Relaxed structures: SnO2

In SnO2, one Sn atom in 8 was replaced by Ti, Ru or Ir. All runs used one cell of 24 atoms, in which the atoms and the lattice relaxed.

Ti substituting for Sn in SnO2 (P42/mnm), 1 in 8, relaxed in HSE06:
{"group": "Immm", "cell": {"a": 6.69, "b": 6.699, "c": 12.644}, "sites": [["O", "4e", 0.2011, 0.5, 0.5], ["O", "4f", 0.1953, 0.5, 0], ["O", "8l", 0, 0.19, 0.1187], ["O", "8l", 0, 0.1942, 0.374], ["O", "8m", 0.194, 0.5, 0.25], ["Sn", "2c", 0, 0, 0.5], ["Sn", "4i", 0, 0, 0.2474], ["Sn", "4j", 0, 0.5, 0.1242], ["Sn", "4j", 0, 0.5, 0.3764], ["Ti", "2a", 0, 0, 0]]}

Ti substituting for Sn in SnO2 (P42/mnm), 1 in 8, relaxed in PBEsol:
{"group": "Immm", "cell": {"a": 6.712, "b": 6.718, "c": 12.724}, "sites": [["O", "4e", 0.2017, 0.5, 0.5], ["O", "4f", 0.1952, 0.5, 0], ["O", "8l", 0, 0.1897, 0.1181], ["O", "8l", 0, 0.194, 0.374], ["O", "8m", 0.1939, 0.5, 0.2503], ["Sn", "2c", 0, 0, 0.5], ["Sn", "4i", 0, 0, 0.2472], ["Sn", "4j", 0, 0.5, 0.1243], ["Sn", "4j", 0, 0.5, 0.3767], ["Ti", "2a", 0, 0, 0]]}

Ti substituting for Sn in SnO2 (P42/mnm), 1 in 8, relaxed in r2SCAN:
{"group": "Immm", "cell": {"a": 6.7, "b": 6.708, "c": 12.691}, "sites": [["O", "4e", 0.2012, 0.5, 0.5], ["O", "4f", 0.1955, 0.5, 0], ["O", "8l", 0, 0.1904, 0.1189], ["O", "8l", 0, 0.1943, 0.374], ["O", "8m", 0.1942, 0.5, 0.2501], ["Sn", "2c", 0, 0, 0.5], ["Sn", "4i", 0, 0, 0.2474], ["Sn", "4j", 0, 0.5, 0.1243], ["Sn", "4j", 0, 0.5, 0.3764], ["Ti", "2a", 0, 0, 0]]}

Ti substituting for Sn in SnO2 (P42/mnm), 1 in 8, relaxed in r2SCAN+D3(BJ)-ATM:
{"group": "Immm", "cell": {"a": 6.687, "b": 6.694, "c": 12.678}, "sites": [["O", "4e", 0.2013, 0.5, 0.5], ["O", "4f", 0.1956, 0.5, 0], ["O", "8l", 0, 0.1906, 0.1189], ["O", "8l", 0, 0.1944, 0.374], ["O", "8m", 0.1943, 0.5, 0.2501], ["Sn", "2c", 0, 0, 0.5], ["Sn", "4i", 0, 0, 0.2474], ["Sn", "4j", 0, 0.5, 0.1243], ["Sn", "4j", 0, 0.5, 0.3764], ["Ti", "2a", 0, 0, 0]]}

Ru substituting for Sn in SnO2 (P42/mnm), 1 in 8, spin-polarized, relaxed in HSE06:
{"group": "Immm", "cell": {"a": 6.673, "b": 6.677, "c": 12.741}, "sites": [["O", "4e", 0.2013, 0.5, 0.5], ["O", "4f", 0.1952, 0.5, 0], ["O", "8l", 0, 0.1897, 0.1214], ["O", "8l", 0, 0.1945, 0.3748], ["O", "8m", 0.1932, 0.5, 0.2492], ["Ru", "2a", 0, 0, 0], ["Sn", "2c", 0, 0, 0.5], ["Sn", "4i", 0, 0, 0.2485], ["Sn", "4j", 0, 0.5, 0.1237], ["Sn", "4j", 0, 0.5, 0.3748]]}

Ru substituting for Sn in SnO2 (P42/mnm), 1 in 8, spin-polarized, relaxed in r2SCAN+D3(BJ)-ATM:
{"group": "Immm", "cell": {"a": 6.672, "b": 6.674, "c": 12.784}, "sites": [["O", "4e", 0.2008, 0.5, 0.5], ["O", "4f", 0.1954, 0.5, 0], ["O", "8l", 0, 0.1903, 0.1218], ["O", "8l", 0, 0.1947, 0.3749], ["O", "8m", 0.1934, 0.5, 0.2493], ["Ru", "2a", 0, 0, 0], ["Sn", "2c", 0, 0, 0.5], ["Sn", "4i", 0, 0, 0.2487], ["Sn", "4j", 0, 0.5, 0.1236], ["Sn", "4j", 0, 0.5, 0.3748]]}

Ir substituting for Sn in SnO2 (P42/mnm), 1 in 8, spin-polarized, relaxed in HSE06:
{"group": "Immm", "cell": {"a": 6.665, "b": 6.682, "c": 12.765}, "sites": [["Ir", "2a", 0, 0, 0], ["O", "4e", 0.2013, 0.5, 0.5], ["O", "4f", 0.195, 0.5, 0], ["O", "8l", 0, 0.1903, 0.1223], ["O", "8l", 0, 0.1945, 0.375], ["O", "8m", 0.193, 0.5, 0.2489], ["Sn", "2c", 0, 0, 0.5], ["Sn", "4i", 0, 0, 0.2489], ["Sn", "4j", 0, 0.5, 0.1236], ["Sn", "4j", 0, 0.5, 0.3744]]}

Ir substituting for Sn in SnO2 (P42/mnm), 1 in 8, spin-polarized, relaxed in PBEsol:
{"group": "Immm", "cell": {"a": 6.685, "b": 6.699, "c": 12.871}, "sites": [["Ir", "2a", 0, 0, 0], ["O", "4e", 0.2023, 0.5, 0.5], ["O", "4f", 0.1949, 0.5, 0], ["O", "8l", 0, 0.189, 0.1213], ["O", "8l", 0, 0.1942, 0.375], ["O", "8m", 0.1927, 0.5, 0.2487], ["Sn", "2c", 0, 0, 0.5], ["Sn", "4i", 0, 0, 0.249], ["Sn", "4j", 0, 0.5, 0.1234], ["Sn", "4j", 0, 0.5, 0.3744]]}

Ir substituting for Sn in SnO2 (P42/mnm), 1 in 8, spin-polarized, relaxed in r2SCAN:
{"group": "Immm", "cell": {"a": 6.677, "b": 6.691, "c": 12.822}, "sites": [["Ir", "2a", 0, 0, 0], ["O", "4e", 0.2008, 0.5, 0.5], ["O", "4f", 0.1951, 0.5, 0], ["O", "8l", 0, 0.1905, 0.1226], ["O", "8l", 0, 0.1946, 0.3751], ["O", "8m", 0.1932, 0.5, 0.2489], ["Sn", "2c", 0, 0, 0.5], ["Sn", "4i", 0, 0, 0.2491], ["Sn", "4j", 0, 0.5, 0.1236], ["Sn", "4j", 0, 0.5, 0.3743]]}

Ir substituting for Sn in SnO2 (P42/mnm), 1 in 8, spin-polarized, relaxed in r2SCAN+D3(BJ)-ATM:
{"group": "Immm", "cell": {"a": 6.665, "b": 6.678, "c": 12.808}, "sites": [["Ir", "2a", 0, 0, 0], ["O", "4e", 0.2007, 0.5, 0.5], ["O", "4f", 0.1951, 0.5, 0], ["O", "8l", 0, 0.1906, 0.1227], ["O", "8l", 0, 0.1946, 0.3751], ["O", "8m", 0.1933, 0.5, 0.2489], ["Sn", "2c", 0, 0, 0.5], ["Sn", "4i", 0, 0, 0.2491], ["Sn", "4j", 0, 0.5, 0.1236], ["Sn", "4j", 0, 0.5, 0.3743]]}
